Relaxed structures: TmPd2In

One point defect at a time was put into TmPd2In: Pd vacancy; H interstitial. The perfect cell has 32 atoms. Its lattice was held, and the atoms relaxed.

TmPd2In (Fm-3m), spin-polarized, relaxed in PBEsol:
{"group": "Fm-3m", "cell": {"a": 6.669}, "sites": [["In", "4b", 0, 0, 0.5], ["Pd", "8c", 0.25, 0.25, 0.25], ["Tm", "4a", 0, 0, 0]]}

TmPd2In (Fm-3m), spin-polarized, relaxed in r2SCAN:
{"group": "Fm-3m", "cell": {"a": 6.72}, "sites": [["In", "4b", 0, 0, 0.5], ["Pd", "8c", 0.25, 0.25, 0.25], ["Tm", "4a", 0, 0, 0]]}

A neutral Pd vacancy in TmPd2In (Fm-3m), 32-atom cell, spin-polarized, relaxed in PBEsol:
{"group": "F-43m", "cell": {"a": 13.339}, "sites": [["In", "16e", 0.1265, 0.1265, 0.3735], ["In", "16e", 0.1271, 0.1271, 0.8729], ["Pd", "4b", 0, 0, 0.5], ["Pd", "4c", 0.25, 0.25, 0.25], ["Pd", "4d", 0.25, 0.25, 0.75], ["Pd", "24f", 0, 0, 0.2533], ["Pd", "24g", 0.0029, 0.25, 0.25], ["Tm", "16e", 0.12, 0.12, 0.12], ["Tm", "16e", 0.1249, 0.1249, 0.6249]]}
